Relaxed structures: Mo2GaB

One point defect at a time was put into Mo2GaB: B-on-Ga antisite; Mo vacancy. The perfect cell has 32 atoms. Its lattice was held, and the atoms relaxed.

A neutral B-on-Ga antisite in Mo2GaB (P63/mmc), 32-atom cell, relaxed in r2SCAN (VASP):
{"group": "P-6m2", "cell": {"a": 6.283, "c": 12.695}, "sites": [["B", "1a", 0, 0, 0], ["B", "2h", "1/3", "2/3", 0.2393], ["B", "6n", 0.3305, 0.1652, 0.2446], ["Ga", "1f", "2/3", "1/3", 0.5], ["Ga", "3j", 0.5045, 0.009, 0], ["Ga", "3k", 0.1676, 0.3351, 0.5], ["Mo", "2g", 0, 0, 0.3388], ["Mo", "2i", "2/3", "1/3", 0.1541], ["Mo", "6n", 0.0033, 0.5017, 0.337], ["Mo", "6n", 0.161, 0.322, 0.1454]]}

A neutral B-on-Ga antisite in Mo2GaB (P63/mmc), 32-atom cell, relaxed in PBEsol (GPAW):
{"group": "P-6m2", "cell": {"a": 6.182, "c": 12.887}, "sites": [["B", "1e", "2/3", "1/3", 0], ["B", "2g", 0, 0, 0.239], ["B", "6n", 0.5019, 0.0038, 0.2447], ["Ga", "1d", "1/3", "2/3", 0.5], ["Ga", "3j", 0.1721, 0.3443, 0], ["Ga", "3k", 0.3311, 0.1655, 0.5], ["Mo", "2h", "1/3", "2/3", 0.1556], ["Mo", "2i", "2/3", "1/3", 0.3389], ["Mo", "6n", 0.1651, 0.3301, 0.3367], ["Mo", "6n", 0.3445, 0.1723, 0.1459]]}

A neutral Mo vacancy in Mo2GaB (P63/mmc), 32-atom cell, relaxed in r2SCAN (VASP):
{"group": "P3m1", "cell": {"a": 6.283, "c": 12.695}, "sites": [["B", "1b", "1/3", "2/3", 0.5027], ["B", "1b", "1/3", "2/3", 0.9973], ["B", "3d", 0.3022, 0.1511, 0.5114], ["B", "3d", 0.3362, 0.1681, 0.9981], ["Ga", "1a", 0, 0, 0.2496], ["Ga", "1c", "2/3", "1/3", 0.7472], ["Ga", "3d", 0.1546, 0.3092, 0.7433], ["Ga", "3d", 0.5008, 0.0016, 0.2514], ["Mo", "1a", 0, 0, 0.9074], ["Mo", "1c", "2/3", "1/3", 0.0919], ["Mo", "1c", "2/3", "1/3", 0.4108], ["Mo", "3d", 0.0003, 0.5001, 0.9035], ["Mo", "3d", 0.1647, 0.3295, 0.4099], ["Mo", "3d", 0.1669, 0.3339, 0.0916], ["Mo", "3d", 0.5034, 0.0067, 0.5909]]}

A neutral Mo vacancy in Mo2GaB (P63/mmc), 32-atom cell, relaxed in PBEsol (GPAW):
{"group": "P3m1", "cell": {"a": 6.182, "c": 12.887}, "sites": [["B", "1b", "1/3", "2/3", 0.5016], ["B", "1b", "1/3", "2/3", 0.9981], ["B", "3d", 0.2922, 0.1461, 0.5126], ["B", "3d", 0.3346, 0.1673, 0.9982], ["Ga", "1a", 0, 0, 0.2496], ["Ga", "1c", "2/3", "1/3", 0.7472], ["Ga", "3d", 0.1578, 0.3157, 0.743], ["Ga", "3d", 0.5022, 0.0044, 0.2515], ["Mo", "1a", 0, 0, 0.9063], ["Mo", "1c", "2/3", "1/3", 0.0914], ["Mo", "1c", "2/3", "1/3", 0.4133], ["Mo", "3d", 0.0004, 0.5002, 0.9048], ["Mo", "3d", 0.1653, 0.3306, 0.4095], ["Mo", "3d", 0.1669, 0.3338, 0.0914], ["Mo", "3d", 0.5039, 0.0077, 0.589]]}
